Orthorhombic InGaSe2 from first principles

The starting structure is that of InSe (P6_3/mmc), with 1/2 of the In replaced by Ga in one ordered arrangement.

How was it computed?
HSE06+D3: hybrid DFT (VASP), gave the structure
r2SCAN+D3(BJ): meta-GGA DFT (our DFT code), relaxed for itself
PET-MAD-S 1.6+D3(BJ): machine-learned potential, relaxed for itself

Computing times, on virtual CPUs of a shared AMD EPYC server
Method | k-points | One run
HSE06+D3 (VASP) | 1×4×3 | not given
r2SCAN+D3(BJ) (our DFT code) | 2×6×4 | 83 s on 2 CPUs
OFR2 (VASP) | 2×6×4 | not given
r2SCAN+D4 (VASP) | 2×6×4 | not given
HSE12s (VASP) | 1×4×3 | not given
PET-MAD-S 1.6+D3(BJ) | n/a | under 1 s on 1 CPU
One run is the wall time to compute the 16-atom cell from scratch, at fixed geometry with those k-points, plus any analysis of its bands, orbitals and charges, which differs between methods. Semilocal runs correct the energies, forces and stresses of HSE06+D3 (VASP) and HSE12s (VASP) for a coarse k-mesh, and a single run's time leaves them out.

HSE06+D3 (VASP): In tests on layered crystals, this functional mostly had a layer's own lattice within 1%, but put the layers 2 to 3% too far apart. The HSE06+D3 k-mesh is coarse, which can put its gap about 0.05 eV off.

What does the calculation predict?
Band gap (eV): HSE06+D3 gives 1.50, r2SCAN+D3(BJ) gives 1.06
Formation energy (eV/atom): r2SCAN+D3(BJ) gives −0.650, PET-MAD-S 1.6+D3(BJ) gives −0.659
Volume per atom (Å³): HSE06+D3 gives 27.79, r2SCAN+D3(BJ) gives 27.31, PET-MAD-S 1.6+D3(BJ) gives 27.10
Bulk modulus (GPa): PET-MAD-S 1.6+D3(BJ) gives 30

In HSE06+D3 the gap is direct; the valence edge is mainly Se p. rVV10 in our DFT code disagrees on the band gap, giving 0.05 eV. Local-orbital LDA in the program GPAW disagrees on the band gap, giving 0.45 eV.

What has been measured?
A sample of this composition has been made, with a cell that fits I4/mcm (quoted by Mobarak et al., 1997).

What is known of its stability?
At 0 K, rVV10 in our DFT code finds no imaginary vibration at the zone centre.

Where are the atoms?
{"space_group": "Pmma (No. 51)", "abc_angstrom": [16.87, 3.892, 6.772], "angles": [90, 90, 90], "sites": [["Ga", "4i", 0.6759, 0, 0.1408], ["Se", "4j", 0.1088, 0.5, 0.7019], ["Se", "4i", 0.095, 0, 0.163], ["In", "4j", 0.1688, 0.5, 0.3432]]}